Cubic CuTiF6 from first principles

CuTiF6 was derived from ZnTiF6 (Fm-3m) by replacing Zn by Cu.

How was it computed?
We optimised the atoms and lattice with plane-wave r2SCAN in our DFT code, keeping the symmetry. For comparison we relaxed it with PBEsol (our DFT code) and the machine-learned potential SevenNet-0.

Computing times, on virtual CPUs of a shared AMD EPYC server
Method | k-points | One run
r2SCAN (our DFT code) | 9×9×9 | 61 s on 1 CPU
r2SCAN (VASP) | 9×9×9 | not given
PBEsol (our DFT code) | 9×9×9 | 35 s on 1 CPU
MS2 (GPAW) | 9×9×9 | not given
MS1 (VASP) | 9×9×9 | not given
SevenNet-0 | n/a | under 1 s on 1 CPU
One run is the wall time to compute the 8-atom cell from scratch, at fixed geometry with those k-points, plus any analysis of its bands, orbitals and charges, which differs between methods.

A machine-learned potential finds that this structure, once disturbed, distorts and gains at least 29 meV per atom. r2SCAN often misses the gap of magnetic compounds like this one. Bulk CuTiF6 was computed with parallel spins. At its relaxed geometry under PBEsol, the lower of two antiparallel starts ends within 15 meV per magnetic atom, so the true order is left open.

Where are the atoms?
The crystal is cubic (Fm-3m). Its primitive cell in POSCAR format:
CuTiF6
1.0
-2.7278 -2.7278 3.8577
-2.7278 2.7278 3.8577
-5.4557 0 0
F Ti Cu
6 1 1
Direct
0.7423 0.2577 0.2577
0.2577 0.7423 0.7423
0.2577 0.7423 0.2577
0.7423 0.2577 0.7423
0.2577 0.2577 0.7423
0.7423 0.7423 0.2577
0.5 0.5 0.5
0 0 0

What does the calculation predict?
Property | Method and value
Formation energy (eV/atom) | r2SCAN gives −2.938, PBEsol gives −2.664, SevenNet-0 gives −2.641
Spin moment per atom (μB) | r2SCAN gives 0.12, PBEsol gives 0.12
Volume per atom (Å³) | r2SCAN gives 14.35, PBEsol gives 14.34, SevenNet-0 gives 14.80
Bulk modulus (GPa) | PBEsol gives 94

It has no band gap in r2SCAN, and the states at the Fermi level are mainly Cu d. The hybrid HISS in our DFT code has no result, as its electronic state failed the program's own checks. The hybrid HSE06 in our DFT code has no result, as its electronic state failed the program's own checks.

What is known of its stability?
At 0 K, r2SCAN finds it unstable, with imaginary vibration at the zone centre (down to 1210i cm⁻¹).